Crystal record: Sr8AuN4 (R-3m)

The starting structure is a calculated one from the Alexandria database (agm006072700).

Method
The geometry is from r2SCAN (VASP, 520 eV cutoff) under symmetry constraints. Values from PBEsol (VASP) and the machine-learned potential MACE-MPA-0 follow a separate relaxation.

Computing times, on virtual CPUs of a shared Intel Xeon server
Method | k-points | One run
r2SCAN (VASP) | 5×5×5 | not given
r2SCAN (GPAW) | 5×5×5 | 50 min on 8 CPUs
PBEsol (VASP) | 5×5×5 | not given
SCAN+rVV10 (VASP) | 5×5×5 | not given
MACE-MPA-0 | n/a | under 1 s on 1 CPU
One run is the wall time to compute the 13-atom cell from scratch, at fixed geometry with those k-points, plus any analysis of its bands, orbitals and charges, which differs between methods.

The density of states is a broadened average over interpolated bands, and can be 20% or more from the value at the Fermi level itself. The k-mesh alone can make changes of about 3% in the density of states, so its trend here is hardly resolved.

Structure
The crystal is trigonal (R-3m). Its primitive cell in fractional coordinates:
a, b, c = 8.482, 8.482, 8.482 Å; α, β, γ = 54.12°, 54.12°, 54.12°
N 0.5 0.5 0.5
N 0 0 0.5
N 0.5 0 0
N 0 0.5 0
Sr 0.229 0.229 0.229
Sr 0.771 0.771 0.771
Sr 0.7297 0.2297 0.7297
Sr 0.2703 0.7703 0.2703
Sr 0.7297 0.7297 0.2297
Sr 0.2703 0.2703 0.7703
Sr 0.2297 0.7297 0.7297
Sr 0.7703 0.2703 0.2703
Au 0 0 0

Properties
Method | Formation energy (eV/atom) | Volume per atom (Å³) | Bulk modulus (GPa) | Density of states within 0.4 eV of E_F (states/eV per atom)
r2SCAN | −0.738 | 28.63 | n/a | 0.24
PBEsol | −0.654 | 27.68 | n/a | 0.27
MACE-MPA-0 | −0.624 | 28.85 | 33 | n/a

It has no band gap in r2SCAN. Local-orbital LDA in the program SIESTA disagrees on the formation energy, giving −0.977 eV/atom.

Stability
At 0 K, MACE-MPA-0 finds no imaginary vibration at the zone centre.